Crystal record: Ce4Cu4O4Te3S (I4mm)

Ce4Cu4O4Te3S was derived from CeCuOTe (P4/nmm) by replacing 25% of the Te by S in an ordered pattern.

PBEsol: plane-wave DFT (VASP), gave the structure
SevenNet-0: machine-learned potential, relaxed for itself

Computing times, on virtual CPUs of a shared Intel Xeon server
Method | k-points | One run
PBEsol (VASP) | 6×6×6 | 9.7 min on 16 CPUs
HSE06 (VASP) | 3×3×3 | 59 min on 16 CPUs
SevenNet-0 | n/a | under 1 s on 1 CPU
One run is the wall time to compute the 16-atom cell from scratch, at fixed geometry with those k-points, plus any analysis of its bands, orbitals and charges, which differs between methods.

The formation energy's elemental references include the S8 molecule. The spins were started parallel, and another order may lie lower.

The crystal is tetragonal (I4mm). Its primitive cell in POSCAR format:
Ce4Cu4O4Te3S
1.0
-4.0111 4.0111 0
-4.0111 -4.0111 0
4.0111 0 8.9043
O Cu S Te Ce
4 4 1 3 4
Direct
0.2537 0.2537 0.5077
0.754 0.754 0.5077
0.2537 0.754 0.5077
0.754 0.2537 0.5077
0.017 0.017 0.9846
0.4677 0.4677 0.9846
0.017 0.4677 0.9846
0.4677 0.017 0.9846
0.1571 0.1571 0.8143
0.6645 0.6645 0.829
0.3382 0.8382 0.1764
0.8382 0.3382 0.1764
0.9372 0.9372 0.3743
0.437 0.437 0.374
0.5716 0.0716 0.6431
0.0716 0.5716 0.6431

Formation energy (eV/atom): PBEsol gives −1.831, SevenNet-0 gives −1.846
Spin moment per atom (μB): PBEsol gives 0.25
Volume per atom (Å³): PBEsol gives 17.91, SevenNet-0 gives 18.71
Bulk modulus (GPa): SevenNet-0 gives 70

It has no band gap in PBEsol.

At 0 K, SevenNet-0 finds it unstable, with imaginary vibration in a supercell of 64 atoms (down to 34i cm⁻¹). Its PBEsol energy of mixing from CeCuOTe and CeCuOS in the P4/nmm structure is +9 meV/atom.